Relaxed structures: GaAlNP

One point defect at a time was put into GaAlNP: N vacancy (next to 1 Al and 3 Ga); Al vacancy (next to 3 N); Cu interstitial. The perfect cell has 36 atoms. Its lattice was held, and the atoms relaxed.

GaAlNP (P3m1), relaxed in PBE (VASP):
{"group": "P3m1", "cell": {"a": 3.519, "c": 17.398}, "sites": [["Al", "1a", 0, 0, 0.8579], ["Al", "1b", "1/3", "2/3", 0.6638], ["Al", "1b", "1/3", "2/3", 0.9952], ["Ga", "1a", 0, 0, 0.1358], ["Ga", "1a", 0, 0, 0.5221], ["Ga", "1b", "1/3", "2/3", 0.3295], ["N", "1a", 0, 0, 0.6363], ["N", "1a", 0, 0, 0.9674], ["N", "1b", "1/3", "2/3", 0.1041], ["P", "1a", 0, 0, 0.2732], ["P", "1b", "1/3", "2/3", 0.4647], ["P", "1b", "1/3", "2/3", 0.8]]}

A neutral N vacancy (next to 1 Al and 3 Ga) in GaAlNP (P3m1), 36-atom cell, spin-polarized, relaxed in PBE (VASP):
{"group": "P31m", "cell": {"a": 6.095, "c": 17.398}, "sites": [["Al", "1a", 0, 0, 0.0016], ["Al", "1a", 0, 0, 0.663], ["Al", "2b", "1/3", "2/3", 0.6642], ["Al", "2b", "1/3", "2/3", 0.9944], ["Al", "3c", 0, 0.3295, 0.8584], ["Ga", "1a", 0, 0, 0.3292], ["Ga", "2b", "1/3", "2/3", 0.329], ["Ga", "3c", 0, 0.3339, 0.5221], ["Ga", "3c", 0, 0.3532, 0.1348], ["N", "2b", "1/3", "2/3", 0.1032], ["N", "3c", 0, 0.3309, 0.9683], ["N", "3c", 0, 0.3342, 0.6364], ["P", "1a", 0, 0, 0.4646], ["P", "1a", 0, 0, 0.7987], ["P", "2b", "1/3", "2/3", 0.4642], ["P", "2b", "1/3", "2/3", 0.8015], ["P", "3c", 0, 0.3331, 0.2719]]}

A neutral Al vacancy (next to 3 N) in GaAlNP (P3m1), 36-atom cell, spin-polarized, relaxed in PBE (VASP):
{"group": "P31m", "cell": {"a": 6.095, "c": 17.398}, "sites": [["Al", "1a", 0, 0, 0.995], ["Al", "2b", "1/3", "2/3", 0.6615], ["Al", "2b", "1/3", "2/3", 0.9957], ["Al", "3c", 0, 0.3194, 0.8607], ["Ga", "1a", 0, 0, 0.3418], ["Ga", "2b", "1/3", "2/3", 0.3254], ["Ga", "3c", 0, 0.3303, 0.1345], ["Ga", "3c", 0, 0.3537, 0.5287], ["N", "1a", 0, 0, 0.1034], ["N", "2b", "1/3", "2/3", 0.1048], ["N", "3c", 0, 0.3333, 0.9699], ["N", "3c", 0, 0.459, 0.6293], ["P", "1a", 0, 0, 0.4782], ["P", "1a", 0, 0, 0.7897], ["P", "2b", "1/3", "2/3", 0.4572], ["P", "2b", "1/3", "2/3", 0.8018], ["P", "3c", 0, 0.3212, 0.272]]}

A neutral Cu interstitial in GaAlNP (P3m1), 36-atom cell, relaxed in PBE (VASP):
37
Lattice="0 6.0951 0 -5.2785 -3.0475 0 0 0 17.3985" pbc="T T T"
Cu -2.667 0.492 0.539
N -1.214 1.331 1.499
N -3.494 3.902 1.839
N -0.127 4.166 1.839
Ga -5.233 3.04 2.391
Ga -1.744 3.091 2.391
Ga -3.849 -0.191 2.49
P -3.602 -0.048 4.82
P -1.814 3.023 4.758
P -0.049 6.06 4.758
Ga -1.8 0.992 5.708
Ga -3.577 4.008 5.775
Ga -0.077 4.041 5.775
P -1.781 1.003 8.04
P -3.543 4.038 8.118
P -0.034 4.056 8.118
Ga -3.52 -0.001 9.056
Ga -0.05 0.002 9.086
Ga -1.783 3.003 9.086
N -3.512 0.004 11.036
N -0.034 0.009 11.067
N -1.769 3.013 11.067
Al -3.527 -2.029 11.466
Al -0.001 4.056 11.466
Al -1.782 1.003 11.611
P -3.496 -1.983 13.79
P -5.224 1.011 13.79
P -1.779 1.005 14.112
Al -5.162 3.011 14.828
Al -1.733 3.166 14.828
Al -3.62 -0.059 14.983
N -4.929 3.014 16.71
N -1.614 3.367 16.71
N -4.1 -0.336 16.832
Al -0.586 1.693 17.156
Al -3.338 3.9 17.35
Al -0.051 4.301 17.35
